Orthorhombic Sr4In2Cu6Sn3Ge5 from first principles

Sr4In2Cu6Sn3Ge5 was modelled from Sr2InAu3Sn4 (P-4m2) by replacing 62.5% of the Sn by Ge in an ordered pattern, then replacing Au by Cu.

We optimised the atoms and lattice with plane-wave r2SCAN in our DFT code, keeping the symmetry. For comparison we relaxed it with the hybrid HSE06 (our DFT code), PBEsol (our DFT code) and the machine-learned potential PET-MAD-S 1.6.

Computing times, on virtual CPUs of a shared AMD EPYC server
Method | k-points | One run
r2SCAN (our DFT code) | 5×5×5 | 3 min on 2 CPUs
r2SCAN (VASP) | 5×5×5 | not given
PBEsol (our DFT code) | 5×5×5 | 2.4 min on 2 CPUs
r2SCAN+SOC (our DFT code) | 5×5×5 | 3.2 min on 8 CPUs
HSE06 (our DFT code) | 5×5×5 | 4 min on 16 CPUs
PET-MAD-S 1.6 | n/a | under 1 s on 1 CPU
One run is the wall time to compute the 20-atom cell from scratch, at fixed geometry with those k-points, plus any analysis of its bands, orbitals and charges, which differs between methods.

HSE06 tends to make a metal's bands too wide and its moments too large, so a GGA is often nearer to measurement. The density of states is a broadened average over interpolated bands, and can be 20% or more from the value at the Fermi level itself.

data_Sr4In2Cu6Sn3Ge5
_symmetry_space_group_name_H-M 'Fmm2'
_symmetry_Int_Tables_number 42
_cell_length_a 8.634
_cell_length_b 8.718
_cell_length_c 22.431
_cell_angle_alpha 90
_cell_angle_beta 90
_cell_angle_gamma 90
loop_
_atom_site_label
_atom_site_fract_x
_atom_site_fract_y
_atom_site_fract_z
Sr1 0.25 0.25 0.1207
Sr2 0 0 0.8749
Sr3 0 0 0.3783
In1 0 0.237 0.2523
Ge1 0 0.2502 0.4991
Sn1 0.2525 0 0.4986
Ge2 0.25 0.25 0.3243
Ge3 0 0 0.1753
Sn2 0 0 0.679
Cu1 0.2382 0 0.2536
Cu2 0.25 0.25 0.4325
Cu3 0 0 0.0669
Cu4 0 0 0.5634

Formation energy (eV/atom): r2SCAN gives −0.363, HSE06 gives −0.357, PBEsol gives −0.362, PET-MAD-S 1.6 gives −0.376
Volume per atom (Å³): r2SCAN gives 21.10, HSE06 gives 21.39, PBEsol gives 20.57, PET-MAD-S 1.6 gives 21.04
Bulk modulus (GPa): PET-MAD-S 1.6 gives 69
Density of states within 0.4 eV of E_F (states/eV per atom): r2SCAN gives 0.28, HSE06 gives 0.22, PBEsol gives 0.29

It has no band gap in r2SCAN. It has none in HSE06 either.

At 0 K, PET-MAD-S 1.6 finds no imaginary vibration in a supercell of 80 atoms.